Relaxed structures: BaPbHf2O6

The amount of N in BaPbHf2O6 was varied, by putting it in place of one O atom (site 4 of 4) in cells of 40, 20 and 10 atoms. In each cell the atoms and the lattice relaxed.

BaPbHf2O6 (Pmm2), relaxed in r2SCAN (VASP):
{"group": "Pmm2", "cell": {"a": 4.149, "b": 8.288, "c": 4.16}, "sites": [["Ba", "1c", 0.5, 0, 0.4232], ["Hf", "2g", 0, 0.2507, 0.9206], ["O", "1a", 0, 0, 0.934], ["O", "1b", 0, 0.5, 0.9731], ["O", "2g", 0, 0.244, 0.4345], ["O", "2h", 0.5, 0.2548, 0.9523], ["Pb", "1d", 0.5, 0.5, 0.3348]]}

BaPbHf2O6 (Pmm2), relaxed in LAK (VASP):
{"group": "Pmm2", "cell": {"a": 4.178, "b": 8.345, "c": 4.196}, "sites": [["Ba", "1c", 0.5, 0, 0.4229], ["Hf", "2g", 0, 0.2509, 0.9187], ["O", "1a", 0, 0, 0.9346], ["O", "1b", 0, 0.5, 0.9737], ["O", "2g", 0, 0.245, 0.4362], ["O", "2h", 0.5, 0.2554, 0.953], ["Pb", "1d", 0.5, 0.5, 0.333]]}

N substituting for O (site 4 of 4) in BaPbHf2O6 (Pmm2), 4.17% N, spin-polarized, relaxed in r2SCAN (VASP):
{"group": "Fmm2", "cell": {"a": 16.612, "b": 16.699, "c": 8.305}, "sites": [["Ba", "16e", 0.1263, 0.2496, 0.5377], ["Hf", "8c", 0, 0.1234, 0.7886], ["Hf", "8c", 0, 0.1289, 0.2881], ["Hf", "16e", 0.2496, 0.1249, 0.2897], ["N", "4a", 0, 0, 0.2598], ["O", "4a", 0, 0, 0.7615], ["O", "8b", 0.25, 0.25, 0.284], ["O", "8c", 0, 0.1266, 0.5308], ["O", "8c", 0, 0.1275, 0.0324], ["O", "8c", 0, 0.2472, 0.7809], ["O", "8d", 0.2461, 0, 0.2655], ["O", "16e", 0.1252, 0.1211, 0.7727], ["O", "16e", 0.1253, 0.1275, 0.2744], ["O", "16e", 0.2498, 0.1288, 0.5333], ["Pb", "8d", 0.1238, 0, 0.0901], ["Pb", "8d", 0.126, 0, 0.5833]]}

N substituting for O (site 4 of 4) in BaPbHf2O6 (Pmm2), 4.17% N, spin-polarized, relaxed in PBEsol (VASP):
{"group": "Fmm2", "cell": {"a": 16.548, "b": 16.625, "c": 8.282}, "sites": [["Ba", "16e", 0.1264, 0.2496, 0.5388], ["Hf", "8c", 0, 0.1236, 0.7888], ["Hf", "8c", 0, 0.1285, 0.2885], ["Hf", "16e", 0.2496, 0.1251, 0.29], ["N", "4a", 0, 0, 0.2579], ["O", "4a", 0, 0, 0.7607], ["O", "8b", 0.25, 0.25, 0.2838], ["O", "8c", 0, 0.1273, 0.5314], ["O", "8c", 0, 0.1285, 0.0326], ["O", "8c", 0, 0.2472, 0.78], ["O", "8d", 0.2457, 0, 0.265], ["O", "16e", 0.1252, 0.1279, 0.2737], ["O", "16e", 0.1252, 0.1213, 0.7722], ["O", "16e", 0.2496, 0.1297, 0.5337], ["Pb", "8d", 0.1227, 0, 0.0909], ["Pb", "8d", 0.1264, 0, 0.5831]]}

N substituting for O (site 4 of 4) in BaPbHf2O6 (Pmm2), 8.33% N, spin-polarized, relaxed in r2SCAN (VASP):
{"group": "Amm2", "cell": {"a": 8.407, "b": 8.313, "c": 8.296}, "sites": [["Ba", "4d", 0, 0.2499, 0.2871], ["Hf", "4c", 0.2449, 0, 0.5384], ["Hf", "4c", 0.2491, 0, 0.0388], ["N", "2b", 0.5, 0, 0.5047], ["O", "2a", 0, 0, 0.0326], ["O", "2a", 0, 0, 0.531], ["O", "2b", 0.5, 0, 0.0181], ["O", "4c", 0.2423, 0, 0.2826], ["O", "4c", 0.2447, 0, 0.7816], ["O", "8f", 0.2481, 0.249, 0.0235], ["Pb", "4e", 0.5, 0.2488, 0.3413]]}

N substituting for O (site 4 of 4) in BaPbHf2O6 (Pmm2), 8.33% N, spin-polarized, relaxed in PBEsol (VASP):
{"group": "Amm2", "cell": {"a": 8.359, "b": 8.276, "c": 8.271}, "sites": [["Ba", "4d", 0, 0.2483, 0.2883], ["Hf", "4c", 0.245, 0, 0.5407], ["Hf", "4c", 0.25, 0, 0.0376], ["N", "2b", 0.5, 0, 0.5097], ["O", "2a", 0, 0, 0.0443], ["O", "2a", 0, 0, 0.5183], ["O", "2b", 0.5, 0, 0.0116], ["O", "4c", 0.2302, 0, 0.7831], ["O", "4c", 0.2522, 0, 0.2828], ["O", "8f", 0.2476, 0.2495, 0.0231], ["Pb", "4e", 0.5, 0.2398, 0.3393]]}

N substituting for O (site 4 of 4) in BaPbHf2O6 (Pmm2), 16.7% N, spin-polarized, relaxed in r2SCAN (VASP):
10
Lattice="0 0 4.1508 -4.1365 0 0 0 -8.5696 0" pbc="T T T"
O -2.318 -6.537 0
Hf -0.307 -6.498 0
N -0.077 -4.285 0
Hf -0.307 -2.072 0
O -2.318 -2.032 0
O -0.245 0 0
O -0.185 -6.474 2.075
Pb -2.949 -4.285 2.075
O -0.185 -2.095 2.075
Ba -2.361 0 2.075

N substituting for O (site 4 of 4) in BaPbHf2O6 (Pmm2), 16.7% N, spin-polarized, relaxed in PBEsol (VASP):
10
Lattice="0 0 4.1203 -4.1246 0 0 0 -8.5208 0" pbc="T T T"
O -2.317 -6.545 0
Hf -0.314 -6.45 0
N -0.052 -4.26 0
Hf -0.314 -2.071 0
O -2.317 -1.976 0
O -0.241 0 0
O -0.178 -6.405 2.06
Pb -2.941 -4.26 2.06
O -0.178 -2.116 2.06
Ba -2.368 0 2.06

N substituting for O (site 4 of 4) in BaPbHf2O6 (Pmm2), 16.7% N, spin-polarized, relaxed in LAK (VASP):
10
Lattice="0 0 4.1897 -4.1666 0 0 0 -8.6232 0" pbc="T T T"
O -2.334 -6.541 0
Hf -0.314 -6.538 0
N -0.1 -4.312 0
O -2.334 -2.082 0
Hf -0.314 -2.085 0
O -0.253 0 0
O -0.183 -6.53 2.095
Pb -2.94 -4.312 2.095
O -0.183 -2.093 2.095
Ba -2.38 0 2.095
